Relaxed structures: CaMnSe2

In CaMnSe2, every Ca atom was replaced by Mg, Cd or Pb. Each began in the structure of CaMnSe2, and the atoms and the lattice relaxed within its symmetry.

PbMnSe2 (I41/amd), held on the lattice of CaMnSe2, spin-polarized, relaxed in PBE:
{"group": "I4_1/amd", "origin": 2, "cell": {"a": 8.038, "c": 11.423}, "sites": [["Mn", "8c", 0, 0, 0], ["Pb", "8d", 0, 0, 0.5], ["Se", "16h", 0, 0.0294, 0.7643]]}
